Computed properties of Cs2NiBr5 (I4mm)

The starting structure is a calculated one from the Open Quantum Materials Database.

Our DFT code relaxed the cell in r2SCAN, with our DFT code's soft PAW datasets, plane waves to 500 eV, Gaussian smearing of 0.02 eV. That geometry also served for the hybrid HSE06 (our DFT code). A copy was also relaxed with PBEsol (our DFT code).

Computing times, on virtual CPUs of a shared AMD EPYC server
Method | k-points | One run
r2SCAN (our DFT code) | 5×5×5 | 2.1 min on 2 CPUs
r2SCAN (VASP) | 5×5×5 | not given
PBEsol (our DFT code) | 5×5×5 | 73 s on 1 CPU
r2SCAN+rVV10 (our DFT code) | 5×5×5 | 64 s on 1 CPU
HISS (our DFT code) | 2×2×2 | 78 s on 1 CPU
HSE06 (our DFT code) | 2×2×2 | 67 s on 1 CPU
PBEsol+DMFT (w2dynamics) | 6×6×6 | not given
One run is the wall time to compute the 8-atom cell from scratch, at fixed geometry with those k-points, plus any analysis of its bands, orbitals and charges, which differs between methods. Semilocal runs correct the energies, forces and stresses of HISS (our DFT code) and HSE06 (our DFT code) for a coarse k-mesh, and a single run's time leaves them out. DMFT's k-points and times are for primitive cells, which can have fewer atoms, and one run covers its bands and all the iterations of its loop.

The formation energy's elemental references include the Br2 molecule. The HSE06 k-mesh is coarse, which can put its gap about 0.05 eV off. Bulk Cs2NiBr5 was computed with parallel spins. At its relaxed geometry under PBEsol, the lower of two antiparallel starts ends within 15 meV per magnetic atom, so the true order is left open. That test may not hold for r2SCAN, which finds much larger moments.

Band gap (eV): r2SCAN gives 0.58, HSE06 gives 1.05, PBEsol gives 0.24
Formation energy (eV/atom): r2SCAN gives −1.402, PBEsol gives −1.217
Spin moment per atom (μB): r2SCAN gives 0.12, HSE06 gives 0.12, PBEsol gives 0.12
Volume per atom (Å³): r2SCAN gives 37.86, PBEsol gives 35.53
Bulk modulus (GPa): PBEsol gives 11

In r2SCAN the valence edge is mainly Br p; the conduction edge is mainly Br p and Ni d. Dynamical mean-field theory (PBEsol+DMFT in w2dynamics; U = 8.9 eV and J = 0.93 eV on Ni d; a static U of 3 eV on Br p) describes the paramagnet at 600 K. Such results depend on U and J, and a gap is typically 0.6 eV off. The paramagnet is an insulator, whose states are 51% Ni d just below the gap and 30% just above. It has a gap of about 0.3 eV and unscreened d moments of up to 1.1 μB.

At 0 K, PBEsol finds no imaginary vibration at the zone centre.

The crystal is tetragonal (I4mm). Its primitive cell in fractional coordinates:
a, b, c = 7.484, 7.484, 7.484 Å; α, β, γ = 118.48°, 118.48°, 92.66°
Ni 0.7801 0.7801 0
Br 0.0181 0.0181 0
Br 0.9655 0.5297 0
Br 0.9655 0.9655 0.4358
Br 0.5297 0.9655 0
Br 0.5297 0.5297 0.5642
Cs 0.4993 0.9993 0.5
Cs 0.9993 0.4993 0.5